Relaxed structures: Al2Ga2NP3

Hydrostatic pressure was applied to Al2Ga2NP3. The atoms and the lattice relaxed at each pressure.

Al2Ga2NP3 (R3m), relaxed in PBEsol (VASP):
{"group": "R3m", "cell": {"a": 3.703, "c": 36.504}, "sites": [["Al", "3a", 0, 0, 0.753], ["Al", "3a", 0, 0, 0.9976], ["Ga", "3a", 0, 0, 0.2427], ["Ga", "3a", 0, 0, 0.5083], ["N", "3a", 0, 0, 0.5617], ["P", "3a", 0, 0, 0.0621], ["P", "3a", 0, 0, 0.307], ["P", "3a", 0, 0, 0.8175]]}

Al2Ga2NP3 (R3m), at 1.5 GPa, relaxed in PBEsol (VASP):
{"group": "R3m", "cell": {"a": 3.682, "c": 36.352}, "sites": [["Al", "3a", 0, 0, 0.7531], ["Al", "3a", 0, 0, 0.9976], ["Ga", "3a", 0, 0, 0.2427], ["Ga", "3a", 0, 0, 0.5083], ["N", "3a", 0, 0, 0.5618], ["P", "3a", 0, 0, 0.0621], ["P", "3a", 0, 0, 0.3069], ["P", "3a", 0, 0, 0.8175]]}

Al2Ga2NP3 (R3m), at 3 GPa, relaxed in PBEsol (VASP):
{"group": "R3m", "cell": {"a": 3.662, "c": 36.212}, "sites": [["Al", "3a", 0, 0, 0.7531], ["Al", "3a", 0, 0, 0.9976], ["Ga", "3a", 0, 0, 0.2427], ["Ga", "3a", 0, 0, 0.5084], ["N", "3a", 0, 0, 0.562], ["P", "3a", 0, 0, 0.062], ["P", "3a", 0, 0, 0.3068], ["P", "3a", 0, 0, 0.8174]]}

Al2Ga2NP3 (R3m), at 6 GPa, relaxed in PBEsol (VASP):
{"group": "R3m", "cell": {"a": 3.626, "c": 35.964}, "sites": [["Al", "3a", 0, 0, 0.0024], ["Al", "3a", 0, 0, 0.2468], ["Ga", "3a", 0, 0, 0.4915], ["Ga", "3a", 0, 0, 0.7574], ["N", "3a", 0, 0, 0.4378], ["P", "3a", 0, 0, 0.1826], ["P", "3a", 0, 0, 0.6934], ["P", "3a", 0, 0, 0.9381]]}
